Trigonal In4Al4P4SbAs3 from first principles

This crystal was built from InAlPAs (R3m; itself made from AlAs by substitution) by replacing 25% of the As by Sb in an ordered pattern.

Method
The geometry is from PBE (VASP, 450 eV cutoff) under symmetry constraints. Single-point runs followed with the hybrid HSE06@PBE (GPAW). Values from the machine-learned potential PET-MAD-S 1.6 follow a separate relaxation.

Computing times, on virtual CPUs of a shared Intel Xeon (Granite Rapids) server
Method | k-points | One run
PBE (VASP) | 4×4×4 | not given
HSE06@PBE (GPAW) | 2×2×2 | 2.6 min on 2 CPUs
PET-MAD-S 1.6 | n/a | under 1 s on 1 CPU
One run is the wall time to compute the 16-atom cell from scratch, at fixed geometry with those k-points, plus any analysis of its bands, orbitals and charges, which differs between methods.

The formation energy's elemental references include orthorhombic P.

Structure
The crystal is trigonal (R3m). Its primitive cell in POSCAR format:
In4Al4P4SbAs3
1.0
-4.1806 2.4137 -6.799
4.1806 2.4137 -6.799
0 -4.8273 -6.799
Al P Sb As In
4 4 1 3 4
Direct
0.4971 0.0168 0.9971
0.4971 0.4971 0.5168
0.0029 0.0029 0.5029
0.0168 0.4971 0.9971
0.1197 0.6199 0.1199
0.1199 0.1199 0.6199
0.6199 0.6199 0.6197
0.6199 0.1197 0.1199
0.6299 0.6299 0.1299
0.6306 0.1298 0.6298
0.1298 0.6306 0.6298
0.1298 0.1298 0.1306
0.9978 0.9978 0.9972
0.9978 0.4972 0.4978
0.4972 0.9978 0.4978
0.494 0.494 0.994

Properties
Band gap (eV): PBE gives 0.67, HSE06@PBE gives 1.34
Formation energy (eV/atom): PBE gives −0.333, PET-MAD-S 1.6 gives −0.457
Volume per atom (Å³): PBE gives 25.73, PET-MAD-S 1.6 gives 25.07
Bulk modulus (GPa): PET-MAD-S 1.6 gives 64

In PBE the gap is direct in this ordered cell; the valence edge is mainly P p, As p and Sb p.

Stability
At 0 K, PBE in our DFT code finds no imaginary vibration at the zone centre. Its PBE energy of mixing from InAlPAs and InAlPSb in the R3m structure is +6 meV/atom.